Relaxed structures: SrSiO3

In SrSiO3, one Si atom in 8 was replaced by Cu, Ag or Te. All runs used one cell of 40 atoms, in which the atoms and the lattice relaxed.

Cu substituting for Si in SrSiO3 (Pm-3m), 1 in 8, spin-polarized, relaxed in r2SCAN:
{"group": "Pm-3m", "cell": {"a": 7.384}, "sites": [["Cu", "1a", 0, 0, 0], ["O", "6e", 0, 0, 0.2679], ["O", "6f", 0.2517, 0.5, 0.5], ["O", "12h", 0, 0.2545, 0.5], ["Si", "1b", 0.5, 0.5, 0.5], ["Si", "3c", 0, 0.5, 0.5], ["Si", "3d", 0, 0, 0.5], ["Sr", "8g", 0.2492, 0.2492, 0.2492]]}

Cu substituting for Si in SrSiO3 (Pm-3m), 1 in 8, spin-polarized, relaxed in PBEsol:
{"group": "Pm-3m", "cell": {"a": 7.373}, "sites": [["Cu", "1a", 0, 0, 0], ["O", "6e", 0, 0, 0.2677], ["O", "6f", 0.2515, 0.5, 0.5], ["O", "12h", 0, 0.2544, 0.5], ["Si", "1b", 0.5, 0.5, 0.5], ["Si", "3c", 0, 0.5, 0.5], ["Si", "3d", 0, 0, 0.5], ["Sr", "8g", 0.2488, 0.2488, 0.2488]]}

Cu substituting for Si in SrSiO3 (Pm-3m), 1 in 8, spin-polarized, relaxed in r2SCAN+D3(BJ):
{"group": "Pm-3m", "cell": {"a": 7.359}, "sites": [["Cu", "1a", 0, 0, 0], ["O", "6e", 0, 0, 0.2675], ["O", "6f", 0.2516, 0.5, 0.5], ["O", "12h", 0, 0.2543, 0.5], ["Si", "1b", 0.5, 0.5, 0.5], ["Si", "3c", 0, 0.5, 0.5], ["Si", "3d", 0, 0, 0.5], ["Sr", "8g", 0.2491, 0.2491, 0.2491]]}

Te substituting for Si in SrSiO3 (Pm-3m), 1 in 8, relaxed in r2SCAN:
{"group": "Pm-3m", "cell": {"a": 7.483}, "sites": [["O", "6e", 0, 0, 0.2757], ["O", "6f", 0.2538, 0.5, 0.5], ["O", "12h", 0, 0.2558, 0.5], ["Si", "1b", 0.5, 0.5, 0.5], ["Si", "3c", 0, 0.5, 0.5], ["Si", "3d", 0, 0, 0.5], ["Sr", "8g", 0.2564, 0.2564, 0.2564], ["Te", "1a", 0, 0, 0]]}

Te substituting for Si in SrSiO3 (Pm-3m), 1 in 8, relaxed in PBEsol:
{"group": "Pm-3m", "cell": {"a": 7.472}, "sites": [["O", "6e", 0, 0, 0.275], ["O", "6f", 0.2536, 0.5, 0.5], ["O", "12h", 0, 0.2554, 0.5], ["Si", "1b", 0.5, 0.5, 0.5], ["Si", "3c", 0, 0.5, 0.5], ["Si", "3d", 0, 0, 0.5], ["Sr", "8g", 0.2565, 0.2565, 0.2565], ["Te", "1a", 0, 0, 0]]}

Te substituting for Si in SrSiO3 (Pm-3m), 1 in 8, relaxed in r2SCAN+D3(BJ):
{"group": "Pm-3m", "cell": {"a": 7.459}, "sites": [["O", "6e", 0, 0, 0.2756], ["O", "6f", 0.2536, 0.5, 0.5], ["O", "12h", 0, 0.2556, 0.5], ["Si", "1b", 0.5, 0.5, 0.5], ["Si", "3c", 0, 0.5, 0.5], ["Si", "3d", 0, 0, 0.5], ["Sr", "8g", 0.2562, 0.2562, 0.2562], ["Te", "1a", 0, 0, 0]]}

Te substituting for Si in SrSiO3 (Pm-3m), 1 in 8, relaxed in HSE06:
{"group": "Pm-3m", "cell": {"a": 7.467}, "sites": [["O", "6e", 0, 0, 0.2754], ["O", "6f", 0.2539, 0.5, 0.5], ["O", "12h", 0, 0.2558, 0.5], ["Si", "1b", 0.5, 0.5, 0.5], ["Si", "3c", 0, 0.5, 0.5], ["Si", "3d", 0, 0, 0.5], ["Sr", "8g", 0.2567, 0.2567, 0.2567], ["Te", "1a", 0, 0, 0]]}
